HfZr2PdNi3Sb4 (Pm)

This crystal was derived from HfZr2PdNi3As4 (Pm) by replacing As by Sb.

Structure relaxed by r2SCAN in the program VASP. Also run on that structure: the hybrid HSE06 (VASP). Relaxed separately: PBEsol (VASP) and the machine-learned potential SevenNet-l3i5.

Computing times, on virtual CPUs of a shared Intel Xeon server
Method | k-points | One run
r2SCAN (VASP) | 5×8×4 | 4.2 min on 8 CPUs
PBEsol (VASP) | 5×8×4 | 3.4 min on 2 CPUs
rSCAN (VASP) | 5×8×4 | 12 min on 4 CPUs
HSE06 (VASP) | 6×8×4 | 87 min on 16 CPUs
SevenNet-l3i5 | n/a | under 1 s on 1 CPU
One run is the wall time to compute the 11-atom cell from scratch, at fixed geometry with those k-points, plus any analysis of its bands, orbitals and charges, which differs between methods. HSE06 (VASP) takes its exact exchange from every second k-point along each axis.

The properties listed below are for a state with no moment on Ni. HSE06 tends to make a metal's bands too wide and its moments too large, so a GGA is often nearer to measurement. The density of states is a broadened average over interpolated bands, and can be 20% or more from the value at the Fermi level itself.

The crystal is monoclinic (Pm). Its primitive cell in POSCAR format:
HfZr2PdNi3Sb4
1.0
6.7929 0 0.2201
0 4.1955 0
0.0976 0 7.4673
Ni Sb Zr Pd Hf
3 4 2 1 1
Direct
0.0881 0 0.6328
0.8608 0.5 0.7616
0.2735 0.5 0.121
0.7104 0 0.6366
0.2482 0 0.303
0.6632 0.5 0.0636
0.2354 0.5 0.7934
0.9561 0.5 0.4047
0.4752 0.5 0.4736
0.6995 0 0.2719
0.989 0 0.9886

Property | r2SCAN | HSE06 | PBEsol | SevenNet-l3i5
Formation energy (eV/atom) | −0.605 | n/a | −0.602 | −0.561
Volume per atom (Å³) | 19.34 | n/a | 18.84 | 19.65
Bulk modulus (GPa) | n/a | n/a | n/a | 96
Density of states within 0.4 eV of E_F (states/eV per atom) | 0.44 | 0.31 | 0.49 | n/a

It has no band gap in r2SCAN. It has none in HSE06 either.

At 0 K, SevenNet-l3i5 finds no imaginary vibration in a supercell of 44 atoms.